Relaxed structures: FeCuN

Hydrostatic pressure was applied to FeCuN. The atoms and the lattice relaxed at each pressure.

FeCuN (P4/nmm), spin-polarized, relaxed in r2SCAN (our DFT code):
{"group": "P4/nmm", "origin": 2, "cell": {"a": 2.829, "c": 7.754}, "sites": [["Cu", "2c", 0.25, 0.25, 0.9029], ["Fe", "2c", 0.25, 0.25, 0.3604], ["N", "2c", 0.25, 0.25, 0.6473]]}

FeCuN (P4/nmm), spin-polarized, relaxed in BEEF-vdW (VASP):
{"group": "P4/nmm", "origin": 2, "cell": {"a": 2.785, "c": 7.968}, "sites": [["Cu", "2c", 0.25, 0.25, 0.8957], ["Fe", "2c", 0.25, 0.25, 0.3817], ["N", "2c", 0.25, 0.25, 0.643]]}

FeCuN (P4/nmm), spin-polarized, relaxed in HSE06 (our DFT code):
{"group": "P4/nmm", "origin": 2, "cell": {"a": 2.892, "c": 7.786}, "sites": [["Cu", "2c", 0.25, 0.25, 0.9016], ["Fe", "2c", 0.25, 0.25, 0.3625], ["N", "2c", 0.25, 0.25, 0.6442]]}

FeCuN (P4/nmm), at 4 GPa, spin-polarized, relaxed in r2SCAN (our DFT code):
{"group": "P4/nmm", "origin": 2, "cell": {"a": 2.813, "c": 7.649}, "sites": [["Cu", "2c", 0.25, 0.25, 0.9034], ["Fe", "2c", 0.25, 0.25, 0.3597], ["N", "2c", 0.25, 0.25, 0.6463]]}

FeCuN (P4/nmm), at 4 GPa, spin-polarized, relaxed in PBEsol (our DFT code):
{"group": "P4/nmm", "origin": 2, "cell": {"a": 2.726, "c": 7.599}, "sites": [["Cu", "2c", 0.25, 0.25, 0.8966], ["Fe", "2c", 0.25, 0.25, 0.3774], ["N", "2c", 0.25, 0.25, 0.6418]]}

FeCuN (P4/nmm), at 4 GPa, spin-polarized, relaxed in BEEF-vdW (VASP):
{"group": "P4/nmm", "origin": 2, "cell": {"a": 2.77, "c": 7.859}, "sites": [["Cu", "2c", 0.25, 0.25, 0.8964], ["Fe", "2c", 0.25, 0.25, 0.3803], ["N", "2c", 0.25, 0.25, 0.6428]]}

FeCuN (P4/nmm), at 4 GPa, spin-polarized, relaxed in HSE06 (our DFT code):
{"group": "P4/nmm", "origin": 2, "cell": {"a": 2.87, "c": 7.699}, "sites": [["Cu", "2c", 0.25, 0.25, 0.9027], ["Fe", "2c", 0.25, 0.25, 0.3606], ["N", "2c", 0.25, 0.25, 0.6445]]}

FeCuN (P4/nmm), at 8 GPa, spin-polarized, relaxed in r2SCAN (our DFT code):
{"group": "P4/nmm", "origin": 2, "cell": {"a": 2.798, "c": 7.559}, "sites": [["Cu", "2c", 0.25, 0.25, 0.9037], ["Fe", "2c", 0.25, 0.25, 0.3589], ["N", "2c", 0.25, 0.25, 0.6454]]}

FeCuN (P4/nmm), at 8 GPa, spin-polarized, relaxed in PBEsol (our DFT code):
{"group": "P4/nmm", "origin": 2, "cell": {"a": 2.715, "c": 7.52}, "sites": [["Cu", "2c", 0.25, 0.25, 0.8971], ["Fe", "2c", 0.25, 0.25, 0.3757], ["N", "2c", 0.25, 0.25, 0.6414]]}

FeCuN (P4/nmm), at 8 GPa, spin-polarized, relaxed in HSE06 (our DFT code):
{"group": "P4/nmm", "origin": 2, "cell": {"a": 2.855, "c": 7.603}, "sites": [["Cu", "2c", 0.25, 0.25, 0.9039], ["Fe", "2c", 0.25, 0.25, 0.359], ["N", "2c", 0.25, 0.25, 0.6445]]}

FeCuN (P4/nmm), at 12 GPa, spin-polarized, relaxed in r2SCAN (our DFT code):
{"group": "P4/nmm", "origin": 2, "cell": {"a": 2.785, "c": 7.474}, "sites": [["Cu", "2c", 0.25, 0.25, 0.9042], ["Fe", "2c", 0.25, 0.25, 0.3577], ["N", "2c", 0.25, 0.25, 0.6446]]}

FeCuN (P4/nmm), at 12 GPa, spin-polarized, relaxed in PBEsol (our DFT code):
{"group": "P4/nmm", "origin": 2, "cell": {"a": 2.698, "c": 7.368}, "sites": [["Cu", "2c", 0.25, 0.25, 0.8971], ["Fe", "2c", 0.25, 0.25, 0.3619], ["N", "2c", 0.25, 0.25, 0.6347]]}

FeCuN (P4/nmm), at 12 GPa, spin-polarized, relaxed in HSE06 (our DFT code):
{"group": "P4/nmm", "origin": 2, "cell": {"a": 2.843, "c": 7.513}, "sites": [["Cu", "2c", 0.25, 0.25, 0.9048], ["Fe", "2c", 0.25, 0.25, 0.3576], ["N", "2c", 0.25, 0.25, 0.6444]]}
